Relaxed structures: ZnTiAs2S8

The amount of P in ZnTiAs2S8 was varied, by putting it in place of one S atom (site 1 of 4) in cells of 24 and 12 atoms. In each cell the atoms and the lattice relaxed.

ZnTiAs2S8 (C2), relaxed in LDA (GPAW):
{"group": "C2", "cell": {"a": 10.77, "b": 7.908, "c": 5.858, "beta": 91.4}, "sites": [["As", "4c", 0.2034, 0.2454, 0.1624], ["S", "4c", 0.0909, 0.7617, 0.7692], ["S", "4c", 0.116, 0.4649, 0.3037], ["S", "4c", 0.1339, 0.1951, 0.8198], ["S", "4c", 0.1351, 0.0137, 0.3247], ["Ti", "2a", 0, 0.9949, 0], ["Zn", "2a", 0, 0.55, 0]]}

P substituting for S (site 1 of 4) in ZnTiAs2S8 (C2), 6.25% P, relaxed in r2SCAN+D3(BJ) (VASP):
24
Lattice="-0.0923 8.2612 0.3114 -5.5604 4.4222 6.049 5.5675 -3.9608 6.1108" pbc="T T T"
S 0.455 6.695 1.765
S 1.774 0.09 4.327
S -0.88 2.238 4.536
S -3.86 4.34 4.643
S 1.363 4.719 4.617
S -1.456 6.963 4.979
As 2.375 6.435 5.445
S 3.803 2.839 5.454
Ti -0.099 0.549 5.677
Ti 5.513 -3.817 6.127
As -3.606 10.694 6.122
Zn 0.036 3.667 6.176
As -2.165 6.445 6.953
S -4.374 6.366 7.406
S 0.949 1.892 7.483
As 3.199 2.23 7.509
S 3.92 -0.075 7.593
S -1.358 4.597 7.733
P 2.366 6.644 7.797
S -1.431 8.186 8.008
S 3.587 5.04 8.167
S -0.976 2.321 10.562
S 0.906 5.417 10.792
Zn 0.056 3.82 12.065

P substituting for S (site 1 of 4) in ZnTiAs2S8 (C2), 6.25% P, relaxed in rev-vdW-DF2 (VASP):
24
Lattice="-0.0843 8.2676 0.2961 -5.5953 4.4099 6.0157 5.5753 -3.968 6.0656" pbc="T T T"
S 0.415 6.718 1.766
S 1.732 0.107 4.243
S -0.941 2.225 4.5
S -3.873 4.361 4.609
S 1.376 4.644 4.558
S -1.393 6.923 4.929
S 3.817 2.847 5.352
As 2.363 6.435 5.382
Ti -0.105 0.55 5.648
Ti 5.525 -3.813 6.066
As -3.58 10.685 6.093
Zn 0.023 3.645 6.164
As -2.197 6.428 6.912
S -4.441 6.351 7.38
S 0.932 1.851 7.468
As 3.228 2.262 7.461
S 3.947 -0.079 7.557
S -1.377 4.564 7.741
P 2.357 6.658 7.773
S -1.47 8.223 7.953
S 3.607 5.032 8.105
S -1.008 2.289 10.448
S 0.914 5.411 10.665
Zn 0.032 3.809 11.942

P substituting for S (site 1 of 4) in ZnTiAs2S8 (C2), 6.25% P, relaxed in LDA (SIESTA):
24
Lattice="-0.0669 8.125 0.264 -5.5343 4.3067 5.8112 5.4755 -3.9045 5.8445" pbc="T T T"
S 1.069 1.879 1.352
S 0.358 6.587 1.713
S 1.629 0.123 3.992
S -0.988 2.182 4.348
S -3.801 4.287 4.412
S 1.384 4.452 4.367
S -1.229 6.733 4.729
S 3.747 2.803 5.035
As 2.321 6.32 5.126
Ti -0.102 0.532 5.493
Ti 5.417 -3.751 5.803
As -3.446 10.448 5.865
Zn 0.008 3.58 6.002
As -2.219 6.281 6.663
As 3.198 2.27 7.186
S 3.891 -0.06 7.334
S 0.88 1.779 7.293
P 2.289 6.565 7.498
S -1.384 4.448 7.577
S -1.536 8.139 7.676
S 3.556 4.927 7.819
S -1.009 2.228 9.987
S 0.958 5.242 10.198
Zn -0.027 3.739 11.497

P substituting for S (site 1 of 4) in ZnTiAs2S8 (C2), 12.5% P, relaxed in r2SCAN+D3(BJ) (VASP):
12
Lattice="-0.2003 0.0756 6.1001 5.3984 -4.2522 -0.0579 5.276 4.0807 0.0462" pbc="T T T"
As 3.139 2.19 1.101
S 6.322 -2.245 1.335
P 1.86 -1.402 1.251
S 3.604 -0.317 1.537
S 9.244 -0.121 1.854
S 1.391 -0.049 4.236
S 6.286 0.403 4.367
S 4.184 -2.272 4.549
As 7.296 2.133 5.174
S 3.79 2.539 5.21
Ti 5.165 -4.008 6.011
Zn 5.075 -0.651 5.97

P substituting for S (site 1 of 4) in ZnTiAs2S8 (C2), 12.5% P, relaxed in rev-vdW-DF2 (VASP):
12
Lattice="-0.1981 0.0712 6.0256 5.4096 -4.2846 -0.0515 5.304 4.1333 0.0448" pbc="T T T"
As 3.163 2.218 1.109
P 1.849 -1.381 1.32
S 6.32 -2.285 1.356
S 3.636 -0.321 1.563
S 9.258 -0.052 1.828
S 1.407 -0.046 4.17
S 6.299 0.404 4.262
S 4.22 -2.314 4.456
As 7.327 2.144 5.128
S 3.83 2.582 5.107
Ti 5.166 -4.032 5.915
Zn 5.106 -0.67 5.89

P substituting for S (site 1 of 4) in ZnTiAs2S8 (C2), 12.5% P, relaxed in LDA (GPAW):
12
Lattice="-0.1497 0.0392 5.733 5.3758 -4.1554 0.0138 5.2965 4.0407 0.064" pbc="T T T"
As 3.08 2.168 0.955
S 6.238 -2.216 1.392
P 1.829 -1.259 1.41
S 3.628 -0.177 1.531
S 9.224 -0.111 1.881
S 1.464 -0.078 3.929
S 6.376 0.336 4.122
S 4.253 -2.272 4.241
S 3.925 2.481 4.753
As 7.384 2.067 4.973
Ti 5.181 -3.954 5.695
Zn 5.1 -0.672 5.657
